Relaxed structures from a DFT study of interstitial Zn in SrTiO3 (Pm-3m)

They can include metastable forms and reference structures, such as a clean host or a free molecule. Learned potentials proposed many of the starting structures, and made any amorphous part.

A periodic cell (O36Sr12Ti12Zn, charge +2), relaxed in r2SCAN:
61
Lattice="3.9067 7.8133 3.9067 3.9067 3.9067 -7.8133 -3.9067 7.8133 -3.9067" pbc="T T T"
O -0.043 9.883 -9.778
Ti 1.961 9.707 -9.706
Ti 1.96 13.73 -9.709
Sr -0.01 7.8 -7.785
Sr 3.895 7.772 -7.802
O 1.926 9.782 -7.823
Sr -0.007 11.736 -7.843
O 1.892 13.662 -7.821
Sr 3.9 15.668 -7.796
O 3.886 5.717 -5.936
Ti 1.954 5.86 -5.861
O 2.072 7.812 -5.857
O 5.726 7.796 -5.854
O -0.004 9.644 -5.851
Ti -1.958 9.822 -5.912
Ti 1.964 9.805 -5.879
O 3.88 9.854 -5.914
O 3.865 13.606 -5.901
Ti 1.948 13.679 -5.857
Ti 5.826 13.697 -5.893
O 2.003 15.627 -5.87
O -0.025 6.003 -5.788
O 1.856 11.723 -5.848
O 5.728 15.642 -5.843
Sr 0.001 3.944 -3.914
O 2.015 5.861 -3.896
Zn -1.97 7.815 -3.887
Sr 0.525 7.829 -3.91
Sr 3.972 7.836 -3.875
O -1.931 9.772 -3.906
O 2.001 9.776 -3.895
O 5.77 9.76 -3.913
Sr -0.005 11.687 -3.917
Sr 3.823 11.704 -3.932
Sr 7.251 11.706 -3.913
O 1.972 13.696 -3.893
O 5.754 13.668 -3.911
O 2.037 3.89 -1.959
O -0.003 5.761 -1.971
O -1.846 7.809 -1.952
O 2.038 11.739 -1.957
O 5.702 11.721 -1.95
O -0.047 13.575 -1.955
Ti 1.946 13.628 -2.002
O -0.044 2.051 -1.926
Ti 1.982 5.842 -1.919
O 3.904 5.926 -1.908
O 1.906 7.811 -1.898
O 3.887 9.684 -1.898
Ti 5.842 9.736 -1.929
Ti 1.979 9.788 -1.907
O -0.002 9.864 -1.941
O 1.782 15.629 -1.922
O 1.934 5.809 -0.003
Sr 0.008 7.824 -0.021
Sr 3.888 7.809 0.023
O 5.843 9.745 0.016
O 1.936 9.82 0.009
O 1.902 13.668 0.008
Ti 1.917 5.843 1.91
O 1.958 7.816 1.899

A periodic cell (O78Sr26Ti26Zn, charge +2), relaxed in r2SCAN:
131
Lattice="11.72 3.9067 0 0 11.72 -3.9067 3.9067 0 11.72" pbc="T T T"
O 5.928 13.688 -3.902
O 3.913 9.73 -1.968
Ti 9.779 9.758 -1.953
O 2.003 11.721 -1.957
O 9.807 11.715 -1.954
O 11.7 13.736 -1.967
O 1.894 7.82 -1.947
O 5.893 7.813 -1.943
Ti 1.966 9.709 -1.888
Ti 5.899 9.739 -1.928
O 7.826 9.789 -1.917
O 5.867 11.717 -1.919
O 7.81 13.624 -1.896
Ti 9.755 13.646 -1.911
O 1.958 1.958 -0.001
Sr 3.915 3.896 0.006
Sr 7.727 3.912 -0.001
Sr 11.149 3.908 0.011
O 1.942 5.85 -0.006
O 5.871 5.859 0.005
O 9.684 5.871 -0.003
Sr 3.923 7.796 0.017
Sr 7.819 7.801 0.01
Sr 11.708 7.796 0.005
O 1.952 9.781 -0.007
O 5.855 9.753 0.009
O 9.784 9.766 0.004
Sr 3.918 11.721 -0.015
Sr 7.814 11.71 0.008
Sr 11.707 11.704 0.021
O 9.773 13.663 0.01
O 3.917 1.988 1.948
O 1.909 3.901 1.948
O 3.901 5.817 1.939
O 11.702 5.806 1.927
Ti 1.95 5.89 1.946
O 1.984 7.816 1.93
Ti 5.855 9.77 1.937
Ti 9.764 9.773 1.942
Ti 1.961 2.023 2.015
Ti 5.891 1.985 1.986
O 5.909 3.912 1.965
O 9.664 3.91 1.968
Ti 5.856 5.875 1.965
O 7.795 5.928 1.994
Ti 9.743 5.892 1.992
O 5.805 7.819 1.972
O 9.797 7.817 1.955
O 7.809 9.731 1.952
Ti 1.952 9.783 1.97
O 3.904 9.802 1.953
O 11.72 9.797 1.966
O 5.888 11.719 1.952
O 9.736 11.719 1.962
O 11.721 13.646 1.952
Ti 9.767 13.675 1.953
O 1.944 1.944 3.899
O 5.848 1.97 3.921
Sr 3.921 3.927 3.917
Sr 7.822 3.917 3.913
Sr 11.711 3.912 3.893
O 1.976 5.864 3.896
O 5.832 5.858 3.92
O 9.771 5.87 3.912
Sr 3.895 7.796 3.897
Sr 7.818 7.805 3.903
Sr 11.718 7.822 3.908
O 5.862 9.781 3.916
O 9.758 9.757 3.903
Sr 3.898 11.722 3.923
Sr 7.827 11.717 3.918
Sr 11.713 11.713 3.9
O 9.754 13.687 3.898
O 13.679 13.659 3.893
Ti 5.861 1.94 5.844
O 7.809 5.831 5.848
O 13.725 7.811 5.843
Ti 5.867 9.7 5.799
Ti 9.801 9.736 5.82
O 11.733 9.697 5.822
Ti 13.683 9.754 5.849
O 9.865 11.717 5.845
O 13.614 11.715 5.849
Ti 13.654 13.644 5.827
Ti 9.791 13.704 5.818
O 11.715 13.724 5.803
O 3.906 1.921 5.859
O 7.808 1.983 5.863
O 5.824 3.906 5.886
O 9.794 3.909 5.852
O 13.642 3.91 5.86
Ti 5.865 5.833 5.868
O 3.907 5.906 5.876
Ti 9.77 5.855 5.871
O 11.721 5.899 5.864
Ti 13.678 5.86 5.877
O 5.9 7.822 5.867
O 9.728 7.812 5.859
O 3.886 9.731 5.868
O 7.822 9.825 5.886
O 5.794 11.72 5.871
O 5.853 1.937 7.822
Sr 3.893 3.924 7.8
Sr 7.828 3.925 7.793
Sr 11.722 3.92 7.807
O 5.867 5.872 7.82
O 9.744 5.862 7.81
O 13.674 5.875 7.805
Sr 3.904 7.827 7.809
Sr 7.83 7.83 7.809
Sr 11.716 7.824 7.806
O 5.848 9.764 7.817
O 9.841 9.755 7.817
O 13.658 9.769 7.81
Zn 5.862 11.721 7.817
Sr 8.386 11.722 7.799
Sr 11.81 11.719 7.815
O 13.598 13.661 7.81
Ti 5.862 2.011 9.703
O 13.658 3.911 9.733
O 11.701 5.839 9.729
Ti 13.644 5.891 9.742
O 7.822 1.887 9.78
O 3.889 1.993 9.784
O 5.913 3.901 9.761
O 9.717 3.911 9.768
O 3.91 5.808 9.759
Ti 5.862 5.861 9.767
O 7.805 5.913 9.776
Ti 9.76 5.871 9.766
O 13.63 7.816 9.759

A periodic cell (O36Sr12Ti12Zn, charge +2), relaxed in HSE06:
61
Lattice="3.9067 7.8133 3.9067 3.9067 3.9067 -7.8133 -3.9067 7.8133 -3.9067" pbc="T T T"
O -0.052 9.865 -9.771
Ti 1.962 9.705 -9.702
Ti 1.962 13.733 -9.705
Sr -0.004 11.736 -7.854
Sr -0.009 7.799 -7.773
Sr 3.893 7.765 -7.801
O 1.929 9.783 -7.826
O 1.895 13.666 -7.823
Sr 3.896 15.678 -7.798
O 3.881 5.733 -5.927
Ti 1.956 5.86 -5.861
O 2.061 7.811 -5.862
O 5.735 7.794 -5.853
O 0 9.662 -5.855
Ti -1.956 9.827 -5.916
Ti 1.97 9.809 -5.883
O 3.884 9.844 -5.914
O 3.864 13.618 -5.9
Ti 1.951 13.677 -5.857
O 1.991 15.625 -5.869
O -0.025 5.987 -5.794
O 1.868 11.722 -5.847
O 5.735 15.645 -5.842
Sr 0.002 3.955 -3.914
O 2.013 5.866 -3.895
Zn -1.972 7.815 -3.892
Sr 0.563 7.829 -3.915
Sr 3.972 7.837 -3.877
O -1.937 9.772 -3.907
O 2.004 9.775 -3.896
O 5.767 9.764 -3.914
Sr -0.005 11.676 -3.914
Sr 3.823 11.704 -3.93
Sr 7.22 11.704 -3.908
O 1.968 13.689 -3.889
O 5.758 13.664 -3.914
O 2.032 3.888 -1.964
O -0.004 5.764 -1.964
O -1.852 7.811 -1.958
O 2.03 11.742 -1.955
O -0.049 13.582 -1.961
Ti 1.949 13.624 -2.004
O -0.047 2.049 -1.935
Ti 1.985 5.841 -1.916
O 3.903 5.915 -1.908
O 1.912 7.812 -1.902
O 3.883 9.693 -1.896
Ti 5.841 9.732 -1.926
Ti 1.981 9.789 -1.904
O -0.002 9.859 -1.936
O 5.712 11.72 -1.948
O 1.795 15.63 -1.924
O 1.933 5.807 -0.004
Sr 0.005 7.823 -0.024
Sr 3.886 7.809 0.029
O 5.84 9.746 0.02
O 1.931 9.822 0.008
O 1.899 13.67 0.01
Ti 1.921 5.841 1.905
O 1.951 7.815 1.903
Ti 1.921 9.791 1.917

A periodic cell (O36Sr12Ti12Zn, charge +1, net moment 1 μB), relaxed in HSE06:
61
Lattice="3.9067 7.8133 3.9067 3.9067 3.9067 -7.8133 -3.9067 7.8133 -3.9067" pbc="T T T"
O -0.045 9.876 -9.769
Ti 1.961 9.705 -9.699
Ti 1.962 13.734 -9.704
Sr -0.005 11.739 -7.854
Sr -0.008 7.796 -7.774
Sr 3.89 7.765 -7.801
O 1.932 9.789 -7.829
O 1.893 13.663 -7.829
Sr 3.895 15.678 -7.798
O 3.884 5.725 -5.929
Ti 1.954 5.86 -5.859
O 2.065 7.811 -5.868
O 5.722 7.792 -5.853
O -0.004 9.653 -5.855
Ti -1.96 9.828 -5.921
Ti 1.966 9.805 -5.881
O 3.883 9.853 -5.913
O 3.867 13.607 -5.903
Ti 1.949 13.676 -5.857
Ti 5.825 13.695 -5.892
O 2.004 15.627 -5.868
O -0.026 5.995 -5.79
O 1.858 11.721 -5.848
O 5.726 15.647 -5.84
Sr 0.003 3.954 -3.915
O 2.014 5.864 -3.895
Zn -1.97 7.816 -3.894
Sr 0.565 7.83 -3.911
Sr 3.974 7.837 -3.874
O -1.937 9.768 -3.907
O 2.003 9.779 -3.893
O 5.767 9.761 -3.916
Sr -0.003 11.676 -3.916
Sr 3.818 11.702 -3.933
Sr 7.219 11.703 -3.909
O 1.97 13.693 -3.885
O 5.757 13.664 -3.914
O 2.044 3.886 -1.966
O -0.007 5.753 -1.964
O -1.838 7.813 -1.967
O 2.046 11.744 -1.954
O -0.045 13.566 -1.966
Ti 1.944 13.622 -2.007
O -0.043 2.06 -1.936
Ti 1.983 5.843 -1.918
O 3.903 5.925 -1.905
O 1.903 7.813 -1.89
O 3.886 9.684 -1.896
Ti 5.841 9.734 -1.928
Ti 1.978 9.786 -1.905
O -0.005 9.875 -1.933
O 5.709 11.722 -1.942
O 1.787 15.628 -1.918
O 1.93 5.8 -0.004
Sr 0.008 7.824 -0.022
Sr 3.884 7.807 0.028
O 5.838 9.741 0.022
O 1.932 9.829 0.009
O 1.897 13.676 0.01
Ti 1.92 5.842 1.907
O 1.964 7.814 1.892

A periodic cell (O36Sr12Ti12Zn, charge +1, net moment 1 μB), relaxed in DD-RSH-CAM:
61
Lattice="3.9067 7.8133 3.9067 3.9067 3.9067 -7.8133 -3.9067 7.8133 -3.9067" pbc="T T T"
O -0.045 9.85 -9.764
Ti 1.963 9.703 -9.696
Ti 1.962 13.735 -9.702
Sr -0.007 11.737 -7.854
Sr -0.007 7.798 -7.773
Sr 3.888 7.768 -7.798
O 1.933 9.791 -7.828
O 1.897 13.663 -7.828
Sr 3.894 15.673 -7.796
O 3.881 5.749 -5.914
Ti 1.954 5.861 -5.858
O 2.042 7.812 -5.873
O 5.74 7.796 -5.859
O -0.003 9.681 -5.859
Ti -1.96 9.831 -5.924
Ti 1.967 9.807 -5.882
O 3.884 9.839 -5.904
O 3.871 13.621 -5.893
Ti 1.95 13.675 -5.857
O 1.985 15.626 -5.869
O -0.022 5.97 -5.804
O 1.877 11.722 -5.847
O 5.744 15.642 -5.846
Sr 0.002 3.95 -3.919
O 2.001 5.861 -3.892
Zn -1.971 7.816 -3.898
Sr 0.563 7.829 -3.918
Sr 3.975 7.837 -3.881
O -1.941 9.771 -3.907
O 1.994 9.784 -3.89
O 5.776 9.755 -3.919
Sr -0.005 11.681 -3.918
Sr 3.818 11.702 -3.927
Sr 7.22 11.703 -3.9
O 1.965 13.691 -3.886
O 5.77 13.668 -3.917
O 2.026 3.891 -1.96
O -0.006 5.766 -1.962
O -1.858 7.813 -1.961
O -0.045 13.584 -1.963
Ti 1.945 13.62 -2.009
O -0.042 2.047 -1.938
Ti 1.984 5.845 -1.918
O 3.901 5.912 -1.913
O 1.907 7.814 -1.895
O 3.887 9.697 -1.904
Ti 5.84 9.731 -1.926
Ti 1.982 9.785 -1.902
O -0.002 9.857 -1.936
O 2.028 11.74 -1.949
O 5.731 11.72 -1.938
O 1.81 15.629 -1.93
O 1.932 5.813 -0.004
Sr 0.004 7.821 -0.017
Sr 3.885 7.81 0.025
O 5.835 9.741 0.021
O 1.928 9.815 0.01
O 1.897 13.673 0.01
Ti 1.918 5.843 1.904
O 1.957 7.813 1.898
Ti 1.919 9.788 1.92

A periodic cell (O36Sr12Ti12Zn, charge +2), relaxed in HSE06:
61
Lattice="3.9067 7.8133 3.9067 3.9067 3.9067 -7.8133 -3.9067 7.8133 -3.9067" pbc="T T T"
O 1.945 7.829 -9.769
O 1.889 11.719 -9.77
Ti 2.008 9.709 -9.699
Ti 1.997 13.726 -9.703
Sr 0.01 11.734 -7.859
Sr 0.01 7.803 -7.764
Sr 3.904 7.76 -7.795
O 1.919 9.78 -7.828
O 1.918 13.681 -7.822
Sr 3.916 15.683 -7.8
Ti 1.98 5.865 -5.852
O 3.869 5.859 -5.894
O 1.934 7.815 -5.874
O 3.881 9.718 -5.92
Ti -1.937 9.835 -5.922
O -0.012 9.8 -5.859
Ti 1.986 9.812 -5.876
O 1.99 11.724 -5.867
O 5.737 11.723 -5.877
Ti 1.982 13.682 -5.856
O 3.854 13.748 -5.872
O 3.835 17.549 -5.859
O -0.015 13.591 -5.844
O 1.843 15.62 -5.847
Sr 0.021 3.959 -3.915
O 1.98 5.857 -3.897
Zn -1.976 7.817 -3.91
Sr 0.559 7.835 -3.873
Sr 3.978 7.834 -3.902
O 5.755 9.749 -3.904
O -1.97 9.764 -3.913
O 2.001 9.789 -3.906
Sr 0.009 11.675 -3.908
Sr 3.836 11.704 -3.909
Sr 7.225 11.696 -3.93
O 1.929 13.664 -3.895
O 5.773 13.674 -3.913
O -0.022 5.891 -1.962
O -0.02 9.722 -1.97
O -1.96 11.703 -1.963
Ti 1.966 13.62 -2.008
O 1.933 15.631 -1.955
O 1.885 3.894 -1.947
Ti 2.029 5.844 -1.917
O 2.015 7.809 -1.925
Ti 5.872 9.726 -1.928
Ti 2.015 9.788 -1.892
O 3.864 9.816 -1.89
O 1.885 11.734 -1.94
O 5.806 11.72 -1.941
O -0.066 13.713 -1.939
O 3.859 13.668 -1.922
O 1.939 5.838 -0.006
Sr 0.016 7.817 -0.016
Sr 3.906 7.812 0.041
O 1.896 9.789 0.008
O 5.829 9.761 0.02
O 1.895 13.682 0.009
Ti 1.933 5.842 1.905
Ti 1.942 9.79 1.929
O 3.844 9.737 1.963

A periodic cell (O36Sr12Ti12Zn, charge +2), relaxed in DD-RSH-CAM:
61
Lattice="3.9067 7.8133 3.9067 3.9067 3.9067 -7.8133 -3.9067 7.8133 -3.9067" pbc="T T T"
O 1.942 7.827 -9.764
O 1.899 11.721 -9.771
Ti 1.999 9.709 -9.7
Ti 1.99 13.727 -9.702
Sr 0.012 11.735 -7.864
Sr 0.009 7.802 -7.762
Sr 3.906 7.753 -7.796
O 1.929 9.782 -7.825
O 1.927 13.683 -7.82
Sr 3.916 15.688 -7.798
Ti 1.973 5.865 -5.853
O 3.864 5.862 -5.882
O 1.93 7.813 -5.876
O 5.848 7.799 -5.869
O 3.878 9.727 -5.912
Ti -1.945 9.833 -5.922
O -0.016 9.802 -5.86
Ti 1.98 9.812 -5.883
O 1.988 11.722 -5.865
O 5.753 11.72 -5.875
Ti 1.975 13.679 -5.857
O 3.857 13.739 -5.868
O 3.835 17.549 -5.856
O -0.02 13.603 -5.846
O 1.856 15.62 -5.847
Sr 0.021 3.963 -3.917
O 1.968 5.864 -3.898
Zn -1.975 7.817 -3.91
Sr 0.557 7.843 -3.875
Sr 3.98 7.836 -3.902
O 5.766 9.749 -3.904
O -1.97 9.759 -3.912
O 1.993 9.787 -3.906
Sr 0.009 11.671 -3.912
Sr 3.833 11.701 -3.909
Sr 7.221 11.689 -3.927
O 1.927 13.661 -3.897
O 5.79 13.669 -3.91
O 1.899 3.897 -1.953
O -0.027 5.882 -1.957
O -0.023 9.734 -1.966
Ti 1.961 13.619 -2.011
O 1.942 15.63 -1.951
Ti 2.018 5.845 -1.919
O 2.002 7.811 -1.928
Ti 5.866 9.725 -1.922
Ti 2.009 9.787 -1.893
O 3.866 9.806 -1.896
O 1.899 11.732 -1.938
O 5.815 11.722 -1.94
O -0.062 13.706 -1.945
O 3.862 13.665 -1.93
O 1.94 5.84 -0.007
Sr 0.02 7.821 -0.019
Sr 3.903 7.81 0.045
O 1.903 9.787 0.008
O 5.825 9.76 0.018
O 1.902 13.688 0.008
Ti 1.929 5.841 1.903
Ti 1.938 9.789 1.929
O 3.848 9.742 1.958
